Cubic Ag2CuIn from first principles

Ag2CuIn was derived from Ag2ZnIn (R3m) by replacing Zn by Cu.

How was it computed?
We optimised the atoms and lattice with plane-wave r2SCAN in our DFT code, keeping the symmetry. For comparison we relaxed it with PBEsol (our DFT code).

Computing times, on virtual CPUs of a shared AMD EPYC server
Method | k-points | One run
r2SCAN (our DFT code) | 9×9×9 | 55 s on 1 CPU
PBEsol (our DFT code) | 9×9×9 | 20 s on 1 CPU
LAK (VASP) | 9×9×9 | not given
HSE06 (our DFT code) | 7×7×7 | 79 s on 2 CPUs
HSEsol (our DFT code) | 7×7×7 | 82 s on 2 CPUs
One run is the wall time to compute the 4-atom cell from scratch, at fixed geometry with those k-points, plus any analysis of its bands, orbitals and charges, which differs between methods.

A machine-learned potential finds that this structure, once disturbed, distorts and gains at least 21 meV per atom. The plasma energy is the unscreened one, from the bands' slopes on the Fermi surface, which was sampled on a fine grid of its own, and not on the k-mesh. It is not the plasmon's energy, which is shifted by transitions between bands. Among metals that have been measured, Drude fits to optical data mostly come within 10% of such values for simple and noble metals. They are up to about 40% lower for transition metals and their compounds, and lower still for strongly correlated ones. The product ρλ of resistivity and mean free path follows from the Fermi surface alone, which was sampled on a fine grid of its own, and not on the k-mesh. It assumes one mean free path λ for all electrons, and gives neither ρ nor λ by itself. The smaller it is, the less resistivity a thin film's or wire's surfaces add. As a guide to real films it is rough: among metals that have been measured, fits to resistivity against thickness match it for some, and are larger for most, at times tenfold.

Where are the atoms?
Cubic, F-43m (No. 216), with a = 6.474 Å
Cu 4d (1/4, 1/4, 3/4)
Ag 4c (1/4, 1/4, 1/4), 4a (0, 0, 0)
In 4b (0, 0, 1/2)

What does the calculation predict?
Formation energy (eV/atom): r2SCAN gives 0.035, PBEsol gives 0.021
Volume per atom (Å³): r2SCAN gives 16.96, PBEsol gives 16.51
Drude plasma energy (mean over directions), in eV: r2SCAN gives 8.73, PBEsol gives 8.57
Resistivity times mean free path, ρλ (mean over directions), in 10⁻¹⁶ Ω m²: r2SCAN gives 9.0, PBEsol gives 8.9

It has no band gap in r2SCAN. It has none in HSE06 or HSEsol either. PBEsol+D3(BJ) in the program VASP has no result, as it relaxes the parent to another structure.

What is known of its stability?
At 0 K, PBEsol finds almost no stiffness against one strain. In r2SCAN it is unstable against its elements.